Relaxed structures: PtNi3Si4

Hydrostatic pressure was applied to PtNi3Si4. The atoms and the lattice relaxed at each pressure.

PtNi3Si4 (Pm), relaxed in MS2 (GPAW):
{"group": "Pm", "cell": {"a": 5.218, "b": 3.424, "c": 5.659, "beta": 90.23}, "sites": [["Ni", "1a", 0.0056, 0, 0.8166], ["Ni", "1b", 0.4947, 0.5, 0.3067], ["Ni", "1b", 0.9874, 0.5, 0.1879], ["Pt", "1a", 0.5053, 0, 0.6855], ["Si", "1a", 0.1726, 0, 0.3992], ["Si", "1a", 0.6858, 0, 0.0967], ["Si", "1b", 0.3114, 0.5, 0.93], ["Si", "1b", 0.8371, 0.5, 0.5773]]}

PtNi3Si4 (Pm), relaxed in LDA (SIESTA):
{"group": "Pm", "cell": {"a": 5.183, "b": 3.39, "c": 5.62, "beta": 90.23}, "sites": [["Ni", "1a", 0.006, 0, 0.8162], ["Ni", "1b", 0.4941, 0.5, 0.3057], ["Ni", "1b", 0.9864, 0.5, 0.1892], ["Pt", "1a", 0.506, 0, 0.6853], ["Si", "1a", 0.1734, 0, 0.3979], ["Si", "1a", 0.6868, 0, 0.0979], ["Si", "1b", 0.3094, 0.5, 0.9309], ["Si", "1b", 0.8379, 0.5, 0.577]]}

PtNi3Si4 (Pm), at 2.5 GPa, relaxed in PBE (VASP):
{"group": "Pm", "cell": {"a": 5.254, "b": 3.42, "c": 5.719, "beta": 90.24}, "sites": [["Ni", "1a", 0.0053, 0, 0.815], ["Ni", "1b", 0.4949, 0.5, 0.3047], ["Ni", "1b", 0.9885, 0.5, 0.1895], ["Pt", "1a", 0.505, 0, 0.6871], ["Si", "1a", 0.1726, 0, 0.4031], ["Si", "1a", 0.6863, 0, 0.0943], ["Si", "1b", 0.3114, 0.5, 0.9316], ["Si", "1b", 0.8361, 0.5, 0.5747]]}

PtNi3Si4 (Pm), at 2.5 GPa, relaxed in LDA (SIESTA):
{"group": "Pm", "cell": {"a": 5.163, "b": 3.38, "c": 5.59, "beta": 90.24}, "sites": [["Ni", "1a", 0.0064, 0, 0.8168], ["Ni", "1b", 0.4936, 0.5, 0.3063], ["Ni", "1b", 0.9857, 0.5, 0.1884], ["Pt", "1a", 0.5065, 0, 0.6848], ["Si", "1a", 0.1727, 0, 0.3972], ["Si", "1a", 0.6861, 0, 0.0985], ["Si", "1b", 0.3099, 0.5, 0.9308], ["Si", "1b", 0.8391, 0.5, 0.5773]]}

PtNi3Si4 (Pm), at 5 GPa, relaxed in PBE (VASP):
{"group": "Pm", "cell": {"a": 5.231, "b": 3.408, "c": 5.687, "beta": 90.25}, "sites": [["Ni", "1a", 0.0059, 0, 0.8157], ["Ni", "1b", 0.4943, 0.5, 0.3054], ["Ni", "1b", 0.9876, 0.5, 0.1886], ["Pt", "1a", 0.5056, 0, 0.6865], ["Si", "1a", 0.172, 0, 0.4022], ["Si", "1a", 0.6855, 0, 0.0949], ["Si", "1b", 0.3118, 0.5, 0.9316], ["Si", "1b", 0.8373, 0.5, 0.575]]}

PtNi3Si4 (Pm), at 5 GPa, relaxed in LDA (SIESTA):
{"group": "Pm", "cell": {"a": 5.143, "b": 3.37, "c": 5.563, "beta": 90.26}, "sites": [["Ni", "1a", 0.0069, 0, 0.8174], ["Ni", "1b", 0.4931, 0.5, 0.3069], ["Ni", "1b", 0.9851, 0.5, 0.1875], ["Pt", "1a", 0.507, 0, 0.6843], ["Si", "1a", 0.172, 0, 0.3966], ["Si", "1a", 0.6853, 0, 0.0989], ["Si", "1b", 0.3105, 0.5, 0.9307], ["Si", "1b", 0.8402, 0.5, 0.5776]]}

PtNi3Si4 (Pm), at 7.5 GPa, relaxed in PBE (VASP):
{"group": "Pm", "cell": {"a": 5.21, "b": 3.396, "c": 5.657, "beta": 90.27}, "sites": [["Ni", "1a", 0.0065, 0, 0.8163], ["Ni", "1b", 0.4937, 0.5, 0.306], ["Ni", "1b", 0.9869, 0.5, 0.1878], ["Pt", "1a", 0.5062, 0, 0.686], ["Si", "1a", 0.1714, 0, 0.4014], ["Si", "1a", 0.6848, 0, 0.0955], ["Si", "1b", 0.3122, 0.5, 0.9315], ["Si", "1b", 0.8383, 0.5, 0.5754]]}

PtNi3Si4 (Pm), at 7.5 GPa, relaxed in MS2 (GPAW):
{"group": "Pm", "cell": {"a": 5.155, "b": 3.391, "c": 5.577, "beta": 90.27}, "sites": [["Ni", "1a", 0.0073, 0, 0.8183], ["Ni", "1b", 0.493, 0.5, 0.3084], ["Ni", "1b", 0.9852, 0.5, 0.1857], ["Pt", "1a", 0.5071, 0, 0.684], ["Si", "1a", 0.1707, 0, 0.3972], ["Si", "1a", 0.6837, 0, 0.0982], ["Si", "1b", 0.3126, 0.5, 0.9299], ["Si", "1b", 0.8404, 0.5, 0.5782]]}

PtNi3Si4 (Pm), at 7.5 GPa, relaxed in LDA (SIESTA):
{"group": "Pm", "cell": {"a": 5.124, "b": 3.36, "c": 5.538, "beta": 90.27}, "sites": [["Ni", "1a", 0.0074, 0, 0.8179], ["Ni", "1b", 0.4926, 0.5, 0.3074], ["Ni", "1b", 0.9845, 0.5, 0.1868], ["Pt", "1a", 0.5074, 0, 0.6839], ["Si", "1a", 0.1714, 0, 0.396], ["Si", "1a", 0.6846, 0, 0.0994], ["Si", "1b", 0.311, 0.5, 0.9307], ["Si", "1b", 0.8411, 0.5, 0.5779]]}
